Trigonal Ni5Cu3 from first principles

The starting structure is a calculated one from the Alexandria database (agm005534664).

The geometry is from PBEsol (VASP, 500 eV cutoff) under symmetry constraints. Single-point runs followed with MVS (VASP). Values from the machine-learned potential SevenNet-0 follow a separate relaxation.

Computing times, on virtual CPUs of a shared Intel Xeon server
Method | k-points | One run
PBEsol (VASP) | 9×9×9 | not given
MVS (VASP) | 9×9×9 | not given
r2SCAN (GPAW) | 9×9×9 | 18 min on 8 CPUs
SevenNet-0 | n/a | under 1 s on 1 CPU
PBEsol+DMFT (w2dynamics) | 10×10×10 | not given
One run is the wall time to compute the 8-atom cell from scratch, at fixed geometry with those k-points, plus any analysis of its bands, orbitals and charges, which differs between methods. DMFT's k-points and times are for primitive cells, which can have fewer atoms, and one run covers its bands and all the iterations of its loop.

The anisotropy is the energy with the spins across an axis, as a mean over such directions, less that with them along it. Here that axis is the crystal's main axis of symmetry. It is the spin-orbit part alone, with no dipolar or shape energy, for a perfectly ordered crystal at 0 K, from the magnetic force theorem on a finer k-mesh than the one listed (in the first method, 16×16×16). In tests on 17 metals, PBEsol gave the measured sign for 16, but came within a factor of two for only 10. MVS is the meta-GGA “made very simple”, a forerunner of SCAN. The spins were started parallel, and another order may lie lower.

The crystal is trigonal (R-3m). Its primitive cell in POSCAR format:
Ni5Cu3
1.0
2.4688 1.4254 4.0455
-2.4688 1.4254 4.0455
0 -2.8507 4.0455
Ni Cu
5 3
Direct
0 0 0
0.5 0.5 0.5
0 0 0.5
0.5 0 0
0 0.5 0
0.5 0.5 0
0 0.5 0.5
0.5 0 0.5

At 0 K, SevenNet-0 finds no imaginary vibration in a supercell of 64 atoms. In PBEsol it is unstable against its elements.

Method | Formation energy (eV/atom) | Spin moment per atom (μB) | Volume per atom (Å³) | Magnetocrystalline anisotropy (positive for an easy axis), in meV/atom
PBEsol | 0.022 | 0.23 | 10.68 | 0.002
SevenNet-0 | 0.018 | n/a | 11.06 | n/a
MVS | n/a | 0.39 | n/a | n/a

It has no band gap in PBEsol, and the states at the Fermi level are mainly Ni d. With 12×12×12 k-points in place of 9×9×9, PBEsol gives a spin moment per atom of 0.20 μB. Dynamical mean-field theory (PBEsol+DMFT in w2dynamics; U = 8.5 eV and J = 0.93 eV on Ni d) describes the paramagnet at 600 K. Such results depend on U and J. The paramagnet is a Fermi liquid. It has a mass enhancement of 2.1 and no large unscreened d moment.